InAl4AsSb4 (R3m)

This crystal was derived from InGa4AsSb4 (R3m; itself made from InGa4Sb5 by substitution) by replacing Ga by Al.

How was it computed?
Structure relaxed by PBE in the program VASP. Also run on that structure: r2SCAN (VASP). Relaxed separately: the machine-learned potential MACE-MPA-0.

Computing times, on virtual CPUs of a shared server
Method | k-points | One run
PBE (VASP) | 8×8×8 | 5.7 min on 2 CPUs
r2SCAN (VASP) | 8×8×8 | 7.4 min on 12 CPUs
MACE-MPA-0 | n/a | under 1 s on 1 CPU
One run is the wall time to compute the 10-atom cell from scratch, at fixed geometry with those k-points, plus any analysis of its bands, orbitals and charges, which differs between methods.

What does the calculation predict?
Band gap (eV): PBE gives 0.00, r2SCAN gives 0.15
Formation energy (eV/atom): PBE gives −0.180, MACE-MPA-0 gives −0.179
Volume per atom (Å³): PBE gives 30.03, MACE-MPA-0 gives 29.63
Bulk modulus (GPa): MACE-MPA-0 gives 50

It has no band gap in PBE.

What is known of its stability?
At 0 K, MACE-MPA-0 finds no imaginary vibration in a supercell of 40 atoms.

Where are the atoms?
The crystal is trigonal (R3m). Its primitive cell in fractional coordinates:
a, b, c = 4.392, 4.392, 18.15 Å; α, β, γ = 96.95°, 96.95°, 60°
Al 0.998 0.998 0.9941
Al 0.5978 0.5978 0.7934
Al 0.1976 0.1976 0.5927
Al 0.8052 0.8052 0.4155
As 0.1513 0.1513 0.4539
In 0.4009 0.4009 0.2027
Sb 0.948 0.948 0.844
Sb 0.5478 0.5478 0.6435
Sb 0.7553 0.7553 0.266
Sb 0.3481 0.3481 0.0442

In has 4 Sb at 2.78 to 2.85 Å.